Relaxed structures: EuOBr

Films of EuOBr were cut with (100) or (101) faces. Each has the bulk's composition, and bare surfaces. The in-plane lattice was held at the bulk's, and all atoms relaxed.

EuOBr (P4/nmm), spin-polarized, relaxed in PBEsol:
{"group": "P4/nmm", "origin": 2, "cell": {"a": 3.878, "c": 8.113}, "sites": [["Br", "2c", 0.25, 0.25, 0.3403], ["Eu", "2c", 0.25, 0.25, 0.8539], ["O", "2a", 0.25, 0.75, 0]]}

The (100) surface of EuOBr (P4/nmm), 9.9 Å film, spin-polarized, relaxed in PBEsol:
15
Lattice="3.8782 0 0 0 8.117 0 0 0 20.9345" pbc="T T F"
O 1.939 7.815 6.536
Br 0 2.848 6.672
Eu 0 6.867 6.802
Eu 1.939 1.264 8.377
O 0 0.065 8.491
Br 1.939 5.367 8.627
O 1.939 0.13 10.467
Br 0 2.753 10.467
Eu 0 7.1 10.467
Br 1.939 5.367 12.307
O 0 0.065 12.444
Eu 1.939 1.264 12.557
Eu 0 6.867 14.132
Br 0 2.848 14.263
O 1.939 7.815 14.399

The (101) surface of EuOBr (P4/nmm), 10.6 Å film, spin-polarized, relaxed in PBEsol:
18
Lattice="8.9945 0 0 0 3.8782 0 0 0 22.9522" pbc="T T F"
Eu 5.862 1.939 6.78
O 6.801 0 6.96
Br 3.611 0 7.426
Br 0.326 1.939 8.287
O 6.126 1.939 8.873
Eu 7.305 0 9.256
Eu 4.233 1.939 10.172
O 5.343 0 10.574
Br 2.053 0 11.162
Br 7.852 1.939 11.79
O 4.562 1.939 12.378
Eu 5.672 0 12.78
Eu 2.6 1.939 13.697
O 3.779 0 14.079
Br 0.584 0 14.665
Br 6.293 1.939 15.527
O 3.104 1.939 15.992
Eu 4.043 0 16.172
